Relaxed structures: Zn6S5Se

One point defect at a time was put into Zn6S5Se: Zn vacancy (site 3 of 6); S interstitial. The perfect cell has 36 atoms. Its lattice was held, and the atoms relaxed.

Zn6S5Se (P1), relaxed in r2SCAN:
36
Lattice="5.7589 3.3249 -0.0008 -0.0003 6.6503 -0.0004 -0.0018 -2.2179 18.8726" pbc="T T T"
S 1.92 1.108 0.743
S 0 4.434 0.743
S 3.839 4.433 0.743
Zn 1.919 1.108 3.079
Zn 0 4.434 3.079
Zn 3.839 4.433 3.078
S 0 2.217 3.841
S 3.839 2.217 3.841
S 1.919 5.542 3.841
Zn -0.001 2.216 6.17
Zn 3.839 2.216 6.17
Zn 1.919 5.541 6.17
Se 1.919 1.108 7.1
Se -0.001 4.433 7.1
Se 3.839 4.433 7.1
Zn 3.838 4.433 9.55
Zn 1.919 1.108 9.55
Zn -0.001 4.433 9.55
S -0.001 -0.001 10.309
S 1.918 3.324 10.309
S 3.838 6.649 10.309
Zn -0.001 0 12.646
Zn 1.918 3.325 12.646
Zn 3.838 6.65 12.645
S -0.002 2.217 13.409
S 3.838 2.216 13.408
S 1.918 5.542 13.408
Zn -0.002 2.215 15.744
Zn 3.838 2.215 15.744
Zn 1.918 5.541 15.744
S 1.918 1.107 16.507
S -0.002 4.432 16.507
S 3.837 4.432 16.507
Zn 1.918 1.107 18.848
Zn -0.002 4.432 18.848
Zn 3.837 4.432 18.847

Zn6S5Se (P1), relaxed in PBEsol:
36
Lattice="5.727 3.3065 0.0008 0.0002 6.6126 0.0004 0.0018 -2.2031 18.7414" pbc="T T T"
S 1.909 1.102 0.736
S 0 4.408 0.736
S 3.818 4.408 0.737
Zn 1.909 1.103 3.057
Zn 0.001 4.409 3.057
Zn 3.818 4.409 3.057
S 0 2.205 3.811
S 3.818 2.205 3.812
S 1.909 5.511 3.812
Zn 0.001 2.204 6.124
Zn 3.819 2.204 6.125
Zn 1.91 5.51 6.125
Se 1.91 1.102 7.054
Se 0.001 4.408 7.054
Se 3.819 4.408 7.054
Zn 1.91 1.102 9.489
Zn 0.001 4.409 9.489
Zn 3.819 4.409 9.489
S 0.001 0 10.239
S 1.91 3.307 10.239
S 3.819 6.613 10.239
Zn 0.001 0.002 12.561
Zn 1.91 3.308 12.561
Zn 3.82 6.615 12.562
S 0.001 2.206 13.316
S 3.819 2.206 13.316
S 1.911 5.513 13.316
Zn 0.002 2.204 15.637
Zn 3.82 2.205 15.637
Zn 1.911 5.511 15.637
S 1.911 1.102 16.392
S 0.002 4.409 16.392
S 3.82 4.409 16.393
Zn 1.911 1.103 18.718
Zn 0.002 4.409 18.718
Zn 3.82 4.41 18.718

A neutral Zn vacancy (site 3 of 6) in Zn6S5Se (P1), 36-atom cell, relaxed in r2SCAN:
35
Lattice="5.7589 3.3249 -0.0008 -0.0003 6.6503 -0.0004 -0.0018 -2.2179 18.8726" pbc="T T T"
S 1.92 1.111 0.714
S -0.001 4.437 0.722
S 3.839 4.437 0.722
Zn 1.919 1.111 3.026
Zn 0 4.438 3.037
Zn 3.838 4.438 3.037
S 0.001 2.221 3.835
S 3.838 2.221 3.834
S 1.919 5.547 3.838
Zn 0 2.218 6.151
Zn 3.839 2.218 6.15
Zn 1.919 5.543 6.156
Se 1.919 1.111 7.117
Se 3.841 4.433 7.117
Se 5.756 7.758 7.116
Zn 1.919 1.103 9.604
Zn 0 4.431 9.604
Zn 3.837 4.431 9.603
S -0.001 -0.003 10.331
S 1.918 3.322 10.33
S 3.838 6.647 10.33
Zn 0.037 -0.027 12.728
Zn 1.918 3.365 12.726
Zn 3.799 6.624 12.727
S -0.001 2.212 13.412
S 3.838 2.212 13.411
S 1.918 5.537 13.452
Zn -0.001 2.213 15.785
Zn 3.837 2.212 15.785
S 1.918 1.106 16.47
S 3.84 4.428 16.47
S 5.754 7.753 16.47
Zn 1.918 1.113 18.759
Zn 3.838 4.434 18.759
Zn 5.755 7.759 18.759

A neutral Zn vacancy (site 3 of 6) in Zn6S5Se (P1), 36-atom cell, relaxed in PBEsol:
35
Lattice="5.727 3.3065 0.0008 0.0002 6.6126 0.0004 0.0018 -2.2031 18.7414" pbc="T T T"
S 1.909 1.105 0.702
S 0 4.412 0.704
S 3.818 4.412 0.704
Zn 1.909 1.106 3.002
Zn 0 4.413 3.008
Zn 3.818 4.413 3.009
S 0 2.209 3.801
S 3.818 2.209 3.802
S 1.909 5.515 3.803
Zn 0 2.205 6.105
Zn 3.819 2.205 6.106
Zn 1.91 5.511 6.107
Se 1.909 1.104 7.073
Se 3.819 4.409 7.074
Se 5.727 7.715 7.075
Zn 1.91 1.1 9.546
Zn 0.002 4.408 9.546
Zn 3.818 4.408 9.546
S 0.002 -0.002 10.27
S 1.91 3.306 10.27
S 3.818 6.611 10.271
Zn 0.045 -0.028 12.65
Zn 1.91 3.355 12.649
Zn 3.776 6.585 12.651
S 0.002 2.202 13.324
S 3.819 2.202 13.325
S 1.91 5.508 13.406
Zn 0.002 2.201 15.686
Zn 3.819 2.202 15.687
S 1.911 1.072 16.338
S 0.025 4.42 16.338
S 3.797 4.42 16.339
Zn 1.911 1.108 18.618
Zn 0.002 4.412 18.618
Zn 3.82 4.412 18.619

A neutral S interstitial in Zn6S5Se (P1), 36-atom cell, relaxed in r2SCAN:
37
Lattice="5.7589 3.3249 -0.0008 -0.0003 6.6503 -0.0004 -0.0018 -2.2179 18.8726" pbc="T T T"
Zn 3.824 6.399 0.354
S 0.007 4.319 0.819
S 1.906 7.638 0.758
S 3.815 4.153 0.89
Zn 1.904 1.019 3.085
Zn 0.02 4.348 3.128
Zn 3.833 4.27 3.192
S 3.833 2.067 3.907
S 5.753 5.441 3.855
S 1.929 5.455 3.868
Zn 3.829 2.144 6.208
Zn 1.91 5.497 6.174
Zn 5.755 5.489 6.163
Se 1.899 1.057 7.103
Se 0.002 4.378 7.095
Se 3.832 4.385 7.074
Zn 1.895 1.124 9.524
Zn 3.822 4.458 9.496
Zn 5.749 7.77 9.519
S 5.728 3.342 10.246
S 3.82 6.674 10.247
S 1.917 3.346 10.254
Zn 1.917 3.386 12.568
Zn 5.72 3.374 12.556
Zn 3.806 6.722 12.562
S 1.879 5.616 13.281
S 5.744 5.611 13.252
S 3.821 2.274 13.371
Zn 0.102 2.561 15.51
Zn 1.726 -0.778 15.562
Zn 3.825 2.061 15.669
S 1.79 1.344 16.46
S 0.155 4.598 16.511
S 3.774 5.67 16.503
S 4.344 3.788 17.031
Zn 1.879 0.992 18.808
Zn 5.753 7.616 18.856

A neutral S interstitial in Zn6S5Se (P1), 36-atom cell, relaxed in PBEsol:
37
Lattice="5.727 3.3065 0.0008 0.0002 6.6126 0.0004 0.0018 -2.2031 18.7414" pbc="T T T"
Zn 3.825 6.349 0.319
S 1.911 7.58 0.736
S 0.017 4.285 0.806
S 3.799 4.126 0.875
Zn 1.901 1.003 3.05
Zn 0.022 4.316 3.103
Zn 3.814 4.244 3.165
S 0 2.096 3.818
S 1.922 5.419 3.835
S 3.815 2.05 3.871
Zn 1.901 5.46 6.128
Zn 5.724 5.452 6.113
Zn 3.808 2.126 6.16
Se 0.003 4.346 7.047
Se 3.812 4.354 7.027
Se 1.889 1.046 7.056
Zn 3.797 4.427 9.436
Zn 1.882 1.115 9.465
Zn 5.714 7.723 9.459
S 1.901 3.323 10.19
S 5.694 3.321 10.181
S 3.797 6.631 10.178
Zn 1.895 3.359 12.493
Zn 5.683 3.351 12.48
Zn 3.78 6.68 12.479
S 1.867 5.579 13.198
S 5.699 5.573 13.181
S 3.793 2.256 13.271
Zn 0.07 2.566 15.425
Zn 1.723 -0.753 15.457
Zn 3.798 2.074 15.557
S 1.787 1.369 16.352
S 0.142 4.608 16.41
S 3.728 5.704 16.47
S 4.416 3.801 16.867
Zn 1.885 0.976 18.674
Zn 5.728 7.568 18.733
